Relaxed structures: AuCu2Zn

In AuCu2Zn, one Zn atom in 8 was replaced by Li, Ga or In. All runs used one cell of 32 atoms, in which the atoms and the lattice relaxed.

AuCu2Zn (P4/mmm), relaxed in PBEsol:
{"group": "P4/mmm", "cell": {"a": 3.782, "c": 3.721}, "sites": [["Au", "1a", 0, 0, 0], ["Cu", "2e", 0, 0.5, 0.5], ["Zn", "1c", 0.5, 0.5, 0]]}

AuCu2Zn (P4/mmm), relaxed in r2SCAN+SOC:
{"group": "P4/mmm", "cell": {"a": 3.797, "c": 3.739}, "sites": [["Au", "1a", 0, 0, 0], ["Cu", "2e", 0, 0.5, 0.5], ["Zn", "1c", 0.5, 0.5, 0]]}

Li substituting for Zn in AuCu2Zn (P4/mmm), 1 in 8, relaxed in r2SCAN:
{"group": "I4/mmm", "cell": {"a": 7.584, "c": 14.999}, "sites": [["Au", "8f", 0.25, 0.25, 0.25], ["Au", "8h", 0.2469, 0.2469, 0.5], ["Cu", "16n", 0, 0.2477, 0.1246], ["Cu", "16n", 0, 0.2534, 0.3748], ["Li", "2b", 0, 0, 0.5], ["Zn", "2a", 0, 0, 0], ["Zn", "4c", 0, 0.5, 0], ["Zn", "4d", 0, 0.5, 0.25], ["Zn", "4e", 0, 0, 0.253]]}

Li substituting for Zn in AuCu2Zn (P4/mmm), 1 in 8, relaxed in PBEsol:
{"group": "I4/mmm", "cell": {"a": 7.549, "c": 14.89}, "sites": [["Au", "8f", 0.25, 0.25, 0.25], ["Au", "8h", 0.2472, 0.2472, 0.5], ["Cu", "16n", 0, 0.2481, 0.1246], ["Cu", "16n", 0, 0.2525, 0.3749], ["Li", "2b", 0, 0, 0.5], ["Zn", "2a", 0, 0, 0], ["Zn", "4c", 0, 0.5, 0], ["Zn", "4d", 0, 0.5, 0.25], ["Zn", "4e", 0, 0, 0.2524]]}

Li substituting for Zn in AuCu2Zn (P4/mmm), 1 in 8, relaxed in r2SCAN+SOC:
{"group": "I4/mmm", "cell": {"a": 7.577, "c": 14.967}, "sites": [["Au", "8f", 0.25, 0.25, 0.25], ["Au", "8h", 0.2472, 0.2472, 0], ["Cu", "16n", 0, 0.2479, 0.3753], ["Cu", "16n", 0, 0.2531, 0.1251], ["Li", "2a", 0, 0, 0], ["Zn", "2b", 0, 0, 0.5], ["Zn", "4c", 0, 0.5, 0], ["Zn", "4d", 0, 0.5, 0.25], ["Zn", "4e", 0, 0, 0.2472]]}

Ga substituting for Zn in AuCu2Zn (P4/mmm), 1 in 8, relaxed in r2SCAN:
{"group": "I4/mmm", "cell": {"a": 7.618, "c": 14.963}, "sites": [["Au", "8f", 0.25, 0.25, 0.25], ["Au", "8h", 0.2483, 0.2483, 0], ["Cu", "16n", 0, 0.2489, 0.3751], ["Cu", "16n", 0, 0.2513, 0.1253], ["Ga", "2b", 0, 0, 0.5], ["Zn", "2a", 0, 0, 0], ["Zn", "4c", 0, 0.5, 0], ["Zn", "4d", 0, 0.5, 0.25], ["Zn", "4e", 0, 0, 0.2487]]}

Ga substituting for Zn in AuCu2Zn (P4/mmm), 1 in 8, relaxed in PBEsol:
{"group": "I4/mmm", "cell": {"a": 7.586, "c": 14.848}, "sites": [["Au", "8f", 0.25, 0.25, 0.25], ["Au", "8h", 0.2485, 0.2485, 0.5], ["Cu", "16n", 0, 0.2493, 0.125], ["Cu", "16n", 0, 0.2509, 0.3748], ["Ga", "2a", 0, 0, 0], ["Zn", "2b", 0, 0, 0.5], ["Zn", "4c", 0, 0.5, 0], ["Zn", "4d", 0, 0.5, 0.25], ["Zn", "4e", 0, 0, 0.251]]}

Ga substituting for Zn in AuCu2Zn (P4/mmm), 1 in 8, relaxed in r2SCAN+SOC:
{"group": "I4/mmm", "cell": {"a": 7.609, "c": 14.94}, "sites": [["Au", "8f", 0.25, 0.25, 0.25], ["Au", "8h", 0.2484, 0.2484, 0.5], ["Cu", "16n", 0, 0.249, 0.1249], ["Cu", "16n", 0, 0.2512, 0.3747], ["Ga", "2a", 0, 0, 0], ["Zn", "2b", 0, 0, 0.5], ["Zn", "4c", 0, 0.5, 0], ["Zn", "4d", 0, 0.5, 0.25], ["Zn", "4e", 0, 0, 0.2512]]}

In substituting for Zn in AuCu2Zn (P4/mmm), 1 in 8, relaxed in r2SCAN:
{"group": "I4/mmm", "cell": {"a": 7.674, "c": 14.967}, "sites": [["Au", "8f", 0.25, 0.25, 0.25], ["Au", "8h", 0.2437, 0.2437, 0], ["Cu", "16n", 0, 0.2488, 0.1265], ["Cu", "16n", 0, 0.2598, 0.3737], ["In", "2b", 0, 0, 0.5], ["Zn", "2a", 0, 0, 0], ["Zn", "4c", 0, 0.5, 0], ["Zn", "4d", 0, 0.5, 0.25], ["Zn", "4e", 0, 0, 0.2527]]}

In substituting for Zn in AuCu2Zn (P4/mmm), 1 in 8, relaxed in PBEsol:
{"group": "I4/mmm", "cell": {"a": 7.638, "c": 14.852}, "sites": [["Au", "8f", 0.25, 0.25, 0.25], ["Au", "8h", 0.2439, 0.2439, 0.5], ["Cu", "16n", 0, 0.2486, 0.3735], ["Cu", "16n", 0, 0.2594, 0.1262], ["In", "2a", 0, 0, 0], ["Zn", "2b", 0, 0, 0.5], ["Zn", "4c", 0, 0.5, 0], ["Zn", "4d", 0, 0.5, 0.25], ["Zn", "4e", 0, 0, 0.2472]]}

In substituting for Zn in AuCu2Zn (P4/mmm), 1 in 8, relaxed in r2SCAN+SOC:
{"group": "I4/mmm", "cell": {"a": 7.666, "c": 14.936}, "sites": [["Au", "8f", 0.25, 0.25, 0.25], ["Au", "8h", 0.2438, 0.2438, 0.5], ["Cu", "16n", 0, 0.2488, 0.3735], ["Cu", "16n", 0, 0.2595, 0.1263], ["In", "2a", 0, 0, 0], ["Zn", "2b", 0, 0, 0.5], ["Zn", "4c", 0, 0.5, 0], ["Zn", "4d", 0, 0.5, 0.25], ["Zn", "4e", 0, 0, 0.2474]]}
